Crystal record: Zr5NbN6 (P-3m1)

This crystal was built from Ti5NbN6 (P-3m1; itself made from TiN by substitution) by replacing Ti by Zr.

The geometry is from r2SCAN (VASP, 520 eV cutoff) under symmetry constraints. Values from PBE (VASP) and the machine-learned potential MACE-MPA-0 follow a separate relaxation.

Computing times, on virtual CPUs of a shared server
Method | k-points | One run
r2SCAN (VASP) | 12×12×2 | 2.9 min on 4 CPUs
PBE (VASP) | 12×12×2 | 2.3 min on 4 CPUs
TPSS (VASP) | 12×12×2 | 4.3 min on 6 CPUs
MACE-MPA-0 | n/a | under 1 s on 1 CPU
One run is the wall time to compute the 12-atom cell from scratch, at fixed geometry with those k-points, plus any analysis of its bands, orbitals and charges, which differs between methods.

The density of states is a broadened average over interpolated bands, and can be 20% or more from the value at the Fermi level itself.

Method | Formation energy (eV/atom) | Volume per atom (Å³) | Bulk modulus (GPa) | Density of states within 0.4 eV of E_F (states/eV per atom)
r2SCAN | −1.852 | 11.83 | n/a | 0.34
PBE | −1.637 | 11.89 | n/a | 0.36
MACE-MPA-0 | −1.619 | 12.02 | 258 | n/a

It has no band gap in r2SCAN, and the states at the Fermi level are mainly Zr d and Nb d.

At 0 K, MACE-MPA-0 finds it unstable, with imaginary vibration in a supercell of 48 atoms (down to 86i cm⁻¹).

The crystal is trigonal (P-3m1). Its primitive cell in POSCAR format:
Zr5NbN6
1.0
3.2234 0 0
-1.6117 2.7915 0
0 0 15.7756
N Zr Nb
6 5 1
Direct
0.6667 0.3333 0.0844
0.3333 0.6667 0.9156
0 0 0.7459
0.6667 0.3333 0.5794
0.3333 0.6667 0.4206
0 0 0.2541
0.3333 0.6667 0.1684
0 0 0
0.6667 0.3333 0.8316
0.3333 0.6667 0.6618
0.6667 0.3333 0.3382
0 0 0.5